CsHgSbSe2S (Cmc21)

This crystal was modelled from CsHgSbSe3 (Cmc21) by replacing 33.3% of the Se by S in an ordered pattern.

We optimised the atoms and lattice with plane-wave LDA in VASP, keeping the symmetry. We then ran the hybrid HSE06@PBE (GPAW) on the result. For comparison we relaxed it with the machine-learned potential PET-OMat-S.

Computing times, on virtual CPUs of a shared server
Method | k-points | One run
LDA (VASP) | 6×6×2 | not given
HSE06@PBE (GPAW) | 3×3×1 | 5.5 min on 4 CPUs
PET-OMat-S | n/a | under 1 s on 1 CPU
One run is the wall time to compute the 12-atom cell from scratch, at fixed geometry with those k-points, plus any analysis of its bands, orbitals and charges, which differs between methods.

A machine-learned potential finds that this structure, once disturbed, distorts and gains at least 22 meV per atom. The HSE06@PBE k-mesh misses a band edge, which was reached by a step of 0.18 eV along the LDA bands. Spin-orbit coupling is left out of the properties listed below, though the crystal holds Hg. The formation energy's elemental references include the S8 molecule. In LDA, the conduction edge lies off the points of symmetry and was only roughly located, which at times puts the electron mass 10% or more off.

Property | Method and value
Band gap (eV) | LDA gives 0.91, HSE06@PBE gives 1.65
Formation energy (eV/atom) | LDA gives −0.558, PET-OMat-S gives −0.512
Volume per atom (Å³) | LDA gives 29.08, PET-OMat-S gives 33.22
Harmonic-mean electron mass (m_e) | LDA gives 0.205

In LDA the gap is indirect; the valence edge is mainly Se p, S p and Sb s.

At 0 K, PET-OMat-S finds it unstable, with imaginary vibration at the zone centre (down to 82i cm⁻¹).

The crystal is orthorhombic (Cmc21). Its primitive cell in fractional coordinates:
a, b, c = 7.908, 7.908, 10.981 Å; α, β, γ = 90°, 90°, 149.45°
S 0.6217 0.3783 0.4588
S 0.3783 0.6217 0.9588
Se 0.377 0.623 0.5423
Se 0.623 0.377 0.0423
Se 0.9369 0.0631 0.2351
Se 0.0631 0.9369 0.7351
Sb 0.9926 0.0074 0.0039
Sb 0.0074 0.9926 0.5039
Cs 0.2538 0.7462 0.2538
Cs 0.7462 0.2538 0.7538
Hg 0.5501 0.4499 0.2565
Hg 0.4499 0.5501 0.7565